Relaxed structures: SrZnO2

Hydrostatic pressure was applied to SrZnO2. The atoms and the lattice relaxed at each pressure.

SrZnO2 (R-3m), relaxed in HSE06 (our DFT code):
{"group": "R-3m", "cell": {"a": 3.823, "c": 17.947}, "sites": [["O", "6c", 0, 0, 0.4027], ["Sr", "3a", 0, 0, 0], ["Zn", "3b", 0, 0, 0.5]]}

SrZnO2 (R-3m), relaxed in PBEsol+D3(BJ)+U (VASP):
{"group": "R-3m", "cell": {"a": 3.738, "c": 17.531}, "sites": [["O", "6c", 0, 0, 0.404], ["Sr", "3a", 0, 0, 0], ["Zn", "3b", 0, 0, 0.5]]}

SrZnO2 (R-3m), relaxed in SCAN+rVV10 (VASP):
{"group": "R-3m", "cell": {"a": 3.792, "c": 17.902}, "sites": [["O", "6c", 0, 0, 0.4025], ["Sr", "3a", 0, 0, 0], ["Zn", "3b", 0, 0, 0.5]]}

SrZnO2 (R-3m), relaxed in r2SCAN+D3(BJ) (our DFT code):
{"group": "R-3m", "cell": {"a": 3.79, "c": 17.867}, "sites": [["O", "6c", 0, 0, 0.4026], ["Sr", "3a", 0, 0, 0], ["Zn", "3b", 0, 0, 0.5]]}

SrZnO2 (R-3m), at 3 GPa, relaxed in HSE06 (our DFT code):
{"group": "R-3m", "cell": {"a": 3.739, "c": 17.892}, "sites": [["O", "6c", 0, 0, 0.4029], ["Sr", "3a", 0, 0, 0], ["Zn", "3b", 0, 0, 0.5]]}

SrZnO2 (R-3m), at 3 GPa, relaxed in PBEsol (our DFT code):
{"group": "R-3m", "cell": {"a": 3.711, "c": 17.719}, "sites": [["O", "6c", 0, 0, 0.4022], ["Sr", "3a", 0, 0, 0], ["Zn", "3b", 0, 0, 0.5]]}

SrZnO2 (R-3m), at 3 GPa, relaxed in r2SCAN (our DFT code):
{"group": "R-3m", "cell": {"a": 3.73, "c": 17.841}, "sites": [["O", "6c", 0, 0, 0.4028], ["Sr", "3a", 0, 0, 0], ["Zn", "3b", 0, 0, 0.5]]}

SrZnO2 (R-3m), at 3 GPa, relaxed in PBEsol+D3(BJ)+U (VASP):
{"group": "R-3m", "cell": {"a": 3.661, "c": 17.5}, "sites": [["O", "6c", 0, 0, 0.4044], ["Sr", "3a", 0, 0, 0], ["Zn", "3b", 0, 0, 0.5]]}

SrZnO2 (R-3m), at 3 GPa, relaxed in SCAN+rVV10 (VASP):
{"group": "R-3m", "cell": {"a": 3.715, "c": 17.875}, "sites": [["O", "6c", 0, 0, 0.4028], ["Sr", "3a", 0, 0, 0], ["Zn", "3b", 0, 0, 0.5]]}

SrZnO2 (R-3m), at 3 GPa, relaxed in r2SCAN+D3(BJ) (our DFT code):
{"group": "R-3m", "cell": {"a": 3.709, "c": 17.836}, "sites": [["O", "6c", 0, 0, 0.4029], ["Sr", "3a", 0, 0, 0], ["Zn", "3b", 0, 0, 0.5]]}

SrZnO2 (R-3m), at 6 GPa, relaxed in HSE06 (our DFT code):
{"group": "R-3m", "cell": {"a": 3.668, "c": 17.862}, "sites": [["O", "6c", 0, 0, 0.4032], ["Sr", "3a", 0, 0, 0], ["Zn", "3b", 0, 0, 0.5]]}

SrZnO2 (R-3m), at 6 GPa, relaxed in PBEsol (our DFT code):
{"group": "R-3m", "cell": {"a": 3.64, "c": 17.706}, "sites": [["O", "6c", 0, 0, 0.4026], ["Sr", "3a", 0, 0, 0], ["Zn", "3b", 0, 0, 0.5]]}

SrZnO2 (R-3m), at 6 GPa, relaxed in r2SCAN (our DFT code):
{"group": "R-3m", "cell": {"a": 3.66, "c": 17.828}, "sites": [["O", "6c", 0, 0, 0.4032], ["Sr", "3a", 0, 0, 0], ["Zn", "3b", 0, 0, 0.5]]}

SrZnO2 (R-3m), at 6 GPa, relaxed in PBEsol+D3(BJ)+U (VASP):
{"group": "R-3m", "cell": {"a": 3.595, "c": 17.492}, "sites": [["O", "6c", 0, 0, 0.4048], ["Sr", "3a", 0, 0, 0], ["Zn", "3b", 0, 0, 0.5]]}

SrZnO2 (R-3m), at 6 GPa, relaxed in SCAN+rVV10 (VASP):
{"group": "R-3m", "cell": {"a": 3.643, "c": 17.867}, "sites": [["O", "6c", 0, 0, 0.4032], ["Sr", "3a", 0, 0, 0], ["Zn", "3b", 0, 0, 0.5]]}

SrZnO2 (R-3m), at 6 GPa, relaxed in r2SCAN+D3(BJ) (our DFT code):
{"group": "R-3m", "cell": {"a": 3.64, "c": 17.829}, "sites": [["O", "6c", 0, 0, 0.4033], ["Sr", "3a", 0, 0, 0], ["Zn", "3b", 0, 0, 0.5]]}

SrZnO2 (R-3m), at 12 GPa, relaxed in HSE06 (our DFT code):
{"group": "R-3m", "cell": {"a": 3.548, "c": 17.852}, "sites": [["O", "6c", 0, 0, 0.4039], ["Sr", "3a", 0, 0, 0], ["Zn", "3b", 0, 0, 0.5]]}

SrZnO2 (R-3m), at 12 GPa, relaxed in PBEsol (our DFT code):
{"group": "R-3m", "cell": {"a": 3.52, "c": 17.734}, "sites": [["O", "6c", 0, 0, 0.4035], ["Sr", "3a", 0, 0, 0], ["Zn", "3b", 0, 0, 0.5]]}

SrZnO2 (R-3m), at 12 GPa, relaxed in r2SCAN (our DFT code):
{"group": "R-3m", "cell": {"a": 3.539, "c": 17.852}, "sites": [["O", "6c", 0, 0, 0.4041], ["Sr", "3a", 0, 0, 0], ["Zn", "3b", 0, 0, 0.5]]}

SrZnO2 (R-3m), at 12 GPa, relaxed in PBEsol+D3(BJ)+U (VASP):
{"group": "R-3m", "cell": {"a": 3.479, "c": 17.523}, "sites": [["O", "6c", 0, 0, 0.4058], ["Sr", "3a", 0, 0, 0], ["Zn", "3b", 0, 0, 0.5]]}

SrZnO2 (R-3m), at 12 GPa, relaxed in SCAN+rVV10 (VASP):
{"group": "R-3m", "cell": {"a": 3.526, "c": 17.907}, "sites": [["O", "6c", 0, 0, 0.4042], ["Sr", "3a", 0, 0, 0], ["Zn", "3b", 0, 0, 0.5]]}

SrZnO2 (R-3m), at 12 GPa, relaxed in r2SCAN+D3(BJ) (our DFT code):
{"group": "R-3m", "cell": {"a": 3.52, "c": 17.861}, "sites": [["O", "6c", 0, 0, 0.4043], ["Sr", "3a", 0, 0, 0], ["Zn", "3b", 0, 0, 0.5]]}
